TiRuO4 (I41md)

The starting structure is that of RuO2 (P4_2/mnm), with 1/2 of the Ru replaced by Ti in one ordered arrangement.

Method
The geometry is from PBEsol (GPAW, 800 eV cutoff) under symmetry constraints. Single-point runs followed with r2SCAN (VASP). Values from the machine-learned potential MACE-MPA-0 follow a separate relaxation.

Computing times, on virtual CPUs of a shared server
Method | k-points | One run
PBEsol (GPAW) | 7×7×7 | 1.8 min on 6 CPUs
r2SCAN (VASP) | 7×7×7 | not given
MACE-MPA-0 | n/a | under 1 s on 1 CPU
One run is the wall time to compute the 12-atom cell from scratch, at fixed geometry with those k-points, plus any analysis of its bands, orbitals and charges, which differs between methods.

The density of states is a broadened average over interpolated bands, and can be 20% or more from the value at the Fermi level itself.

Structure
data_TiRuO4
_symmetry_space_group_name_H-M 'I41md'
_symmetry_Int_Tables_number 109
_cell_length_a 6.546
_cell_length_b 6.546
_cell_length_c 5.795
_cell_angle_alpha 90
_cell_angle_beta 90
_cell_angle_gamma 90
loop_
_atom_site_label
_atom_site_fract_x
_atom_site_fract_y
_atom_site_fract_z
O1 0.2017 0 0.006
O2 0.2067 0 0.5
Ti1 0 0 0.2428
Ru1 0 0 0.7451

Properties
Property | Method and value
Formation energy (eV/atom) | PBEsol gives −2.051, MACE-MPA-0 gives −2.111
Volume per atom (Å³) | PBEsol gives 10.35, MACE-MPA-0 gives 10.85
Bulk modulus (GPa) | MACE-MPA-0 gives 219
Density of states within 0.4 eV of E_F (states/eV per atom) | PBEsol gives 0.46, r2SCAN gives 0.42
Shear modulus (GPa) | MACE-MPA-0 gives 75
Debye temperature from elasticity (K) | MACE-MPA-0 gives 563

It has no band gap in PBEsol, and the states at the Fermi level are mainly Ru d and O p.

Stability
At 0 K, MACE-MPA-0 finds no imaginary vibration at the zone centre.